Relaxed structures: Sr3TiAl2O9

In Sr3TiAl2O9, a fraction x of the Sr atoms was replaced by Ba. Every composition used one cell of 15 atoms with 3 of these sites, and the atoms and the lattice relaxed.

Sr3TiAl2O9 (P-3m1), relaxed in PBEsol (VASP):
{"group": "P-3m1", "cell": {"a": 5.409, "c": 6.634}, "sites": [["Al", "2d", "1/3", "2/3", 0.8383], ["O", "3e", 0, 0.5, 0], ["O", "6i", 0.1691, 0.3383, 0.6698], ["Sr", "1a", 0, 0, 0], ["Sr", "2d", "1/3", "2/3", 0.331], ["Ti", "1b", 0, 0, 0.5]]}

BaSr2TiAl2O9 (P-3m1), relaxed in r2SCAN (VASP):
{"group": "P-3m1", "cell": {"a": 5.471, "c": 6.726}, "sites": [["Al", "2d", "1/3", "2/3", 0.8358], ["Ba", "1a", 0, 0, 0], ["O", "3e", 0, 0.5, 0], ["O", "6i", 0.1707, 0.3415, 0.6657], ["Sr", "2d", "1/3", "2/3", 0.3335], ["Ti", "1b", 0, 0, 0.5]]}

BaSr2TiAl2O9 (P-3m1), relaxed in PBEsol (VASP):
{"group": "P-3m1", "cell": {"a": 5.45, "c": 6.707}, "sites": [["Al", "2d", "1/3", "2/3", 0.8358], ["Ba", "1a", 0, 0, 0], ["O", "3e", 0, 0.5, 0], ["O", "6i", 0.1704, 0.3408, 0.6656], ["Sr", "2d", "1/3", "2/3", 0.3336], ["Ti", "1b", 0, 0, 0.5]]}

Ba2SrTiAl2O9 (P-3m1), relaxed in r2SCAN (VASP):
{"group": "P-3m1", "cell": {"a": 5.531, "c": 6.76}, "sites": [["Al", "2d", "1/3", "2/3", 0.8396], ["Ba", "2d", "1/3", "2/3", 0.3314], ["O", "3e", 0, 0.5, 0], ["O", "6i", 0.1671, 0.3343, 0.6733], ["Sr", "1a", 0, 0, 0], ["Ti", "1b", 0, 0, 0.5]]}

Ba2SrTiAl2O9 (P-3m1), relaxed in PBEsol (VASP):
{"group": "P-3m1", "cell": {"a": 5.507, "c": 6.73}, "sites": [["Al", "2d", "1/3", "2/3", 0.8392], ["Ba", "2d", "1/3", "2/3", 0.3312], ["O", "3e", 0, 0.5, 0], ["O", "6i", 0.167, 0.334, 0.6726], ["Sr", "1a", 0, 0, 0], ["Ti", "1b", 0, 0, 0.5]]}

Ba3TiAl2O9 (P-3m1), relaxed in r2SCAN (VASP):
{"group": "P-3m1", "cell": {"a": 5.572, "c": 6.834}, "sites": [["Al", "2d", "1/3", "2/3", 0.8369], ["Ba", "1a", 0, 0, 0], ["Ba", "2d", "1/3", "2/3", 0.3317], ["O", "3e", 0, 0.5, 0], ["O", "6i", 0.1685, 0.337, 0.6688], ["Ti", "1b", 0, 0, 0.5]]}

Ba3TiAl2O9 (P-3m1), relaxed in PBEsol (VASP):
{"group": "P-3m1", "cell": {"a": 5.543, "c": 6.798}, "sites": [["Al", "2d", "1/3", "2/3", 0.8367], ["Ba", "1a", 0, 0, 0], ["Ba", "2d", "1/3", "2/3", 0.3317], ["O", "3e", 0, 0.5, 0], ["O", "6i", 0.1682, 0.3365, 0.6684], ["Ti", "1b", 0, 0, 0.5]]}
